Magnetic moments of V3Co3AsP (C2)

The starting structure is that of Fe3Ni3P2 (C2), with Fe replaced by V, the P on one of its sites replaced by As, and Ni replaced by Co.

Method
VASP relaxed the atoms and the lattice in PBE, with PBE PAW potentials (P, V_pv, Co, As), a 520 eV cutoff, Gaussian smearing of 0.1 eV and 6×6×6 k-points along the computed cell's own vectors. The spins are collinear and spin–orbit coupling is left out, so no moment has an orbital part. An atom's moment is the part within a sphere round it, so the atoms' moments needn't add up to the cell's. In a test, a search of spin orders like the one below ended with antiparallel spins for three in four known antiferromagnets, and with parallel ones for seven in eight ferromagnets.

Computing times, on virtual CPUs of a shared server
Method | k-points | Work | Runs | Total CPU time
PBE (VASP) | 6×6×6 | 1 cell of 16 atoms, relaxed | 5 | 12 h
A total includes any relaxation, mostly from another method's geometry, and further runs for band edges, spin states, other properties or references, whose cells and meshes can differ.

The PBE formation energy is against the pure elements, each relaxed by the same method, and has no fitted corrections. In a test on known compounds, such values lay typically 0.05 eV per atom from measured enthalpies, and over 0.18 in one case of ten. It doesn't show whether the crystal is stable against other compounds.

Structure
The crystal is monoclinic (C2). Its 16-atom cell in JSON:
{"lattice_angstrom": [[0.0, -4.9213, 0.0], [-6.407, 2.4607, 0.0027], [-0.0091, 2.4607, -6.2442]], "species": ["P", "P", "V", "V", "V", "V", "V", "V", "Co", "Co", "Co", "Co", "Co", "Co", "As", "As"], "fractional": [[0.1972, 0.7897, 0.6066], [0.8009, 0.2103, 0.3934], [0.1039, 0.8145, 0.9496], [0.3397, 0.1855, 0.0504], [0.6912, 0.0428, 0.7866], [0.8618, 0.9572, 0.2134], [0.9122, 0.5715, 0.2995], [0.0413, 0.4285, 0.7005], [0.5374, 0.6863, 0.9154], [0.9357, 0.3137, 0.0846], [0.1109, 0.0766, 0.6527], [0.3816, 0.9234, 0.3473], [0.7032, 0.7083, 0.5837], [0.4112, 0.2917, 0.4163], [0.3963, 0.6031, 0.2177], [0.5755, 0.3969, 0.7823]]}

Spin moments in μB, in the same order of atoms:
PBE: 0.00 0.00 0.09 0.09 0.24 0.24 0.08 0.08 0.22 0.22 0.21 0.21 0.20 0.20 −0.01 −0.01

Results
Property | Method and value
Net spin moment of the 16-atom cell | PBE gives 2.11 μB
Formation energy | PBE gives −0.398 eV/atom
Volume | PBE gives 12.31 Å³ per atom

In PBE the state given has parallel spins, and no gap or one of under 0.1 eV. Its spins started with sizes of 2.5 μB on V and 2.5 μB on Co. The crystal was first relaxed from a start with parallel spins, and two other patterns of signs were then tried at that geometry. The first state is the one given. The nearest other had no atom with a moment of 0.1 μB or more, with a net moment of 0.00 μB for this cell, and lay 2 meV per atom of Co or V above it. So small a difference leaves the true order open. The relaxation kept the symmetry of the atoms and their starting spins. Any distortions of under 0.02 Å were then averaged out.